Relaxed structures: La2NSeF

Films of La2NSeF with (110) faces were cut to different thicknesses. Each has the bulk's composition, and bare surfaces. Indices refer to the conventional cell of the ordered crystal (C2/m). The in-plane lattice was held at the bulk's, and all atoms relaxed.

The (110) surface of La2NSeF (C2/m), 3.8 Å film, relaxed in HSE06:
10
Lattice="7.1216 0.0129 0 -1.5148 8.1473 0 0 0 16.4832" pbc="T T F"
La 1.4 0.068 6.484
N 6.566 0.668 6.947
Se -0.765 5.514 6.884
F 1.66 7.889 8.137
La 6.38 2.59 8.242
La 3.996 7.183 8.241
F 1.594 1.87 8.346
N 5.325 0.958 9.537
Se 4.019 4.245 9.599
La 3.369 1.544 9.999

The (110) surface of La2NSeF (C2/m), 3.8 Å film, relaxed in PBEsol:
10
Lattice="7.0189 -0.0017 0 -1.5097 8.069 0 0 0 16.4832" pbc="T T F"
La 1.404 0.1 6.498
N 6.449 0.655 6.945
Se -0.733 5.489 6.956
La 6.28 2.572 8.234
La 3.927 7.082 8.249
F 1.596 7.795 8.195
F 1.591 1.861 8.288
N 5.267 0.93 9.538
Se 3.92 4.167 9.527
La 3.293 1.487 9.985

The (110) surface of La2NSeF (C2/m), 3.8 Å film, relaxed in r2SCAN:
10
Lattice="7.0803 -0.0177 0 -1.5412 8.1815 0 0 0 16.4832" pbc="T T F"
La 1.408 0.1 6.474
N 6.513 0.646 6.936
Se -0.746 5.563 6.909
La 6.332 2.584 8.235
La 3.942 7.178 8.248
F 1.598 7.908 8.175
F 1.595 1.871 8.308
N 5.302 0.934 9.547
Se 3.939 4.216 9.574
La 3.327 1.498 10.009

The (110) surface of La2NSeF (C2/m), 7.6 Å film, relaxed in HSE06:
20
Lattice="7.1216 0.0129 0 -1.5148 8.1473 0 0 0 20.269" pbc="T T F"
La -0.438 7.978 7.021
Se 3.673 3.755 7.147
N 6.347 0.424 7.667
F 3.321 0.01 7.844
La 6.465 3.067 7.888
La 3.521 6.609 8.492
F 1.377 1.666 8.752
Se -0.598 5.958 9.081
La 3.677 1.77 9.692
N 5.844 2.651 9.895
N 3.356 7.921 10.374
La -0.084 0.642 10.577
Se 2.677 4.602 11.188
F 2.216 0.746 11.517
La 5.679 3.963 11.777
F 0.272 2.403 12.425
La 2.735 7.505 12.381
N 4.368 2.001 12.602
Se 5.526 6.817 13.122
La 2.516 2.582 13.248

The (110) surface of La2NSeF (C2/m), 7.6 Å film, relaxed in PBEsol:
20
Lattice="7.0189 -0.0017 0 -1.5097 8.069 0 0 0 20.269" pbc="T T F"
La -0.476 7.857 7.068
Se 3.606 3.701 7.187
N 6.206 0.422 7.73
F 1.745 8.052 7.834
La 6.391 2.992 7.866
La 3.395 6.486 8.541
F 1.358 1.623 8.731
Se -0.62 5.888 9.137
La 3.624 1.747 9.686
N 5.786 2.622 9.89
N 3.26 7.826 10.379
La -0.088 0.634 10.583
Se 2.646 4.562 11.132
F 2.178 0.757 11.538
La 5.65 3.962 11.728
F 0.282 2.398 12.435
La 2.655 7.456 12.403
N 4.349 1.957 12.539
Se 5.44 6.747 13.082
La 2.502 2.593 13.201

The (110) surface of La2NSeF (C2/m), 7.6 Å film, relaxed in r2SCAN:
20
Lattice="7.0803 -0.0177 0 -1.5412 8.1815 0 0 0 20.269" pbc="T T F"
La -0.496 8.019 7.004
Se 3.607 3.739 7.147
N 6.275 0.401 7.675
F 3.284 0.006 7.847
La 6.442 3.06 7.873
La 3.418 6.591 8.509
F 1.353 1.665 8.747
Se -0.612 5.993 9.082
La 3.648 1.758 9.682
N 5.82 2.649 9.887
N 3.281 7.92 10.382
La -0.086 0.647 10.587
Se 2.632 4.593 11.187
F 2.208 0.74 11.522
La 5.683 3.978 11.76
F 0.278 2.399 12.422
La 2.659 7.509 12.396
N 4.367 1.987 12.594
Se 5.493 6.829 13.121
La 2.516 2.567 13.265

The (110) surface of La2NSeF (C2/m), 11.4 Å film, relaxed in HSE06:
30
Lattice="7.1216 0.0129 0 -1.5148 8.1473 0 0 0 24.0548" pbc="T T F"
Se 5.908 5.09 6.72
La -0.133 7.918 7.325
F 2.335 7.842 7.62
F 2.379 2.04 7.707
N 6.862 0.817 8.216
La 0.451 3.296 8.565
La 4.017 6.516 8.637
La 4.46 1.709 9.147
Se -0.132 6.274 9.946
N 6.277 2.747 10.328
Se 3.041 4.292 10.411
N 3.548 7.945 10.374
F 2.471 1.141 10.913
La -0.023 0.601 11.042
La 5.89 4.25 12.048
La 2.133 7.122 12.006
La 2.44 2.611 13.013
F -0.055 2.072 13.141
Se 4.982 7.08 13.644
N 3.261 0.478 13.727
N 4.476 3.427 13.68
Se 1.034 5.085 14.109
La 5.079 1.516 14.907
La 4.007 4.857 15.418
La 0.451 8.063 15.49
N 2.676 2.408 15.838
F 0.038 1.172 16.347
F 5.689 3.53 16.434
La 1.035 3.441 16.73
Se 2.115 6.282 17.335

The (110) surface of La2NSeF (C2/m), 11.4 Å film, relaxed in PBEsol:
30
Lattice="7.0189 -0.0017 0 -1.5097 8.069 0 0 0 24.0548" pbc="T T F"
Se 5.854 5.001 6.777
La -0.099 7.832 7.372
F 2.333 7.774 7.631
F 2.384 2.021 7.697
N 6.803 0.826 8.275
La 0.492 3.254 8.605
La 3.974 6.417 8.653
La 4.417 1.691 9.167
Se -0.125 6.193 9.945
N 6.205 2.703 10.382
Se 3.01 4.244 10.44
N 3.516 7.84 10.378
F 2.481 1.12 10.856
La 0.017 0.591 11.074
La 2.089 7.028 11.99
La 5.796 4.214 12.065
La 2.358 2.584 12.981
F -0.106 2.055 13.199
Se 4.874 6.999 13.614
N 3.189 0.47 13.673
N 4.369 3.402 13.677
Se 0.991 5.051 14.11
La 4.977 1.482 14.888
La 3.911 4.825 15.401
La 0.374 7.99 15.45
N 2.591 2.348 15.78
F -0.008 1.154 16.358
F 5.551 3.468 16.424
La 0.964 3.412 16.683
Se 2.031 6.241 17.277

The (110) surface of La2NSeF (C2/m), 11.4 Å film, relaxed in r2SCAN:
30
Lattice="7.0803 -0.0177 0 -1.5412 8.1815 0 0 0 24.0548" pbc="T T F"
Se 5.807 5.057 6.71
La -0.186 7.955 7.281
F 2.271 7.874 7.607
F 2.362 2.04 7.673
N 6.816 0.808 8.198
La 0.436 3.309 8.542
La 3.936 6.503 8.628
La 4.406 1.689 9.14
Se -0.157 6.308 9.916
N 6.236 2.729 10.331
Se 2.996 4.28 10.42
N 3.494 7.942 10.366
F 2.483 1.128 10.896
La -0.012 0.61 11.037
La 5.849 4.247 12.043
La 2.079 7.13 12.012
La 2.401 2.603 13.018
F -0.094 2.084 13.158
Se 4.932 7.096 13.635
N 3.233 0.466 13.724
N 4.434 3.434 13.689
Se 1.005 5.086 14.139
La 5.063 1.505 14.915
La 3.992 4.874 15.426
La 0.412 8.086 15.513
N 2.653 2.387 15.857
F 0.027 1.173 16.382
F 5.657 3.503 16.447
La 1.033 3.44 16.774
Se 2.121 6.32 17.345

The (110) surface of La2NSeF (C2/m), 15.1 Å film, relaxed in HSE06:
40
Lattice="7.1216 0.0129 0 -1.5148 8.1473 0 0 0 27.8406" pbc="T T F"
Se 5.666 5.122 6.686
La -0.257 7.851 7.194
F 2.179 8.016 7.608
F 2.116 2.082 7.889
N 6.693 0.389 8.232
La 0.386 3.664 8.524
La 3.805 6.626 8.648
La 4.289 1.766 9.243
Se 0.154 6.338 9.861
N 6.229 2.85 10.07
N 3.479 8.041 10.484
Se 3.079 4.308 10.629
La 0.046 0.651 10.735
F 2.517 1.138 11.21
La 5.932 4.286 12.017
La 2.243 7.18 12.195
F 0.099 2.265 12.693
La 2.629 2.582 13.225
Se 5.421 7.074 13.365
N 4.728 3.441 13.828
N 3.634 0.584 14.013
Se 1.426 5.098 14.475
La 5.733 1.443 14.615
F 1.141 1.746 15.148
La 4.604 4.992 15.646
La 0.915 7.886 15.824
F 5.845 2.886 16.631
La 1.195 3.361 17.106
Se 3.769 7.864 17.211
N 3.369 4.131 17.357
N 2.133 1.174 17.771
Se -0.428 5.821 17.979
La 4.073 2.258 18.598
La 3.042 5.546 19.192
La 0.854 0.348 19.317
N 1.669 3.636 19.609
F 6.246 1.942 19.951
F 4.668 4.156 20.233
La -0.017 4.308 20.647
Se 1.182 7.05 21.155

The (110) surface of La2NSeF (C2/m), 15.1 Å film, relaxed in PBEsol:
40
Lattice="7.0189 -0.0017 0 -1.5097 8.069 0 0 0 27.8406" pbc="T T F"
Se 5.635 5.055 6.745
La -0.213 7.793 7.254
F 2.196 7.887 7.651
F 2.18 2.055 7.837
N 6.643 0.481 8.297
La 0.418 3.558 8.546
La 3.801 6.506 8.704
La 4.266 1.717 9.257
Se 0.115 6.258 9.868
N 6.145 2.817 10.139
N 3.449 7.896 10.502
Se 3.005 4.243 10.64
La 0.086 0.645 10.791
F 2.537 1.102 11.199
La 5.872 4.248 12.031
La 2.195 7.076 12.207
F 0.088 2.239 12.721
La 2.581 2.546 13.212
Se 5.349 7.002 13.385
N 4.649 3.412 13.839
N 3.584 0.556 14.002
Se 1.374 5.035 14.455
La 5.652 1.422 14.629
F 1.126 1.73 15.12
La 4.529 4.961 15.633
La 0.852 7.789 15.809
F 5.696 2.865 16.641
La 1.128 3.324 17.049
Se 3.719 7.793 17.2
N 3.275 4.14 17.338
N 2.088 1.15 17.701
Se -0.411 5.781 17.973
La 3.967 2.25 18.584
La 2.923 5.531 19.136
La 0.796 0.411 19.295
N 1.59 3.486 19.543
F 6.053 1.912 20.004
F 4.528 4.15 20.19
La -0.082 4.245 20.587
Se 1.089 6.982 21.095

The (110) surface of La2NSeF (C2/m), 15.1 Å film, relaxed in r2SCAN:
40
Lattice="7.0803 -0.0177 0 -1.5412 8.1815 0 0 0 27.8406" pbc="T T F"
Se 5.514 5.089 6.678
La -0.347 7.875 7.14
F 2.086 8.063 7.57
F 2.048 2.052 7.911
N 6.601 0.355 8.202
La 0.339 3.69 8.487
La 3.669 6.624 8.636
La 4.207 1.75 9.238
Se 0.132 6.383 9.806
N 6.166 2.844 10.053
N 3.397 8.042 10.48
Se 3.007 4.303 10.638
La 0.041 0.661 10.695
F 2.499 1.128 11.205
La 5.893 4.286 12.004
La 2.172 7.185 12.202
F 0.087 2.27 12.674
La 2.585 2.571 13.231
Se 5.387 7.093 13.346
N 4.693 3.44 13.821
N 3.603 0.562 14.019
Se 1.368 5.091 14.494
La 5.711 1.432 14.61
F 1.129 1.75 15.166
La 4.583 4.999 15.639
La 0.862 7.898 15.836
F 5.798 2.874 16.636
La 1.175 3.359 17.145
Se 3.749 7.881 17.203
N 3.358 4.142 17.361
N 2.131 1.159 17.787
Se -0.457 5.818 18.034
La 4.09 2.253 18.603
La 3.086 5.56 19.205
La 0.877 0.33 19.354
N 1.696 3.647 19.639
F 6.249 1.95 19.93
F 4.669 4.121 20.27
La 0.022 4.327 20.7
Se 1.241 7.095 21.163
